MgScPt4Si2 (Amm2)

The starting structure is a calculated one from the Open Quantum Materials Database.

We optimised the atoms and lattice with plane-wave r2SCAN in VASP, keeping the symmetry. For comparison we relaxed it with the machine-learned potential PET-OMAD-S.

Computing times, on virtual CPUs of a shared Intel Xeon server
Method | k-points | One run
r2SCAN (VASP) | 5×10×10 | not given
r2SCAN (GPAW) | 5×10×10 | 5.6 min on 8 CPUs
LAK (VASP) | 5×10×10 | not given
MGGAC (VASP) | 5×10×10 | not given
HSE06 (VASP) | 4×10×10 | not given
PET-OMAD-S | n/a | under 1 s on 1 CPU
One run is the wall time to compute the 8-atom cell from scratch, at fixed geometry with those k-points, plus any analysis of its bands, orbitals and charges, which differs between methods. HSE06 (VASP) takes its exact exchange from every second k-point along each axis.

The density of states is a broadened average over interpolated bands, and can be 20% or more from the value at the Fermi level itself.

{"space_group": "Amm2 (No. 38)", "abc_angstrom": [7.005, 3.546, 10.122], "angles": [90, 90, 90], "sites": [["Mg", "2b", 0.5, 0, 0.0791], ["Si", "2a", 0, 0, 0.2796], ["Si", "2b", 0.5, 0, 0.8061], ["Sc", "2a", 0, 0, 0.0005], ["Pt", "4c", 0.2035, 0, 0.6812], ["Pt", "4c", 0.2972, 0, 0.4068]]}

Property | Method and value
Formation energy (eV/atom) | r2SCAN gives −1.011, PET-OMAD-S gives −0.989
Volume per atom (Å³) | r2SCAN gives 15.72, PET-OMAD-S gives 15.47
Bulk modulus (GPa) | PET-OMAD-S gives 164
Density of states at E_F (states/eV per atom) | r2SCAN gives 0.29

It has no band gap in r2SCAN, and the states at the Fermi level are mainly Pt d and Pt p. It has none in HSE06 either.

At 0 K, PET-OMAD-S finds no imaginary vibration in a supercell of 64 atoms.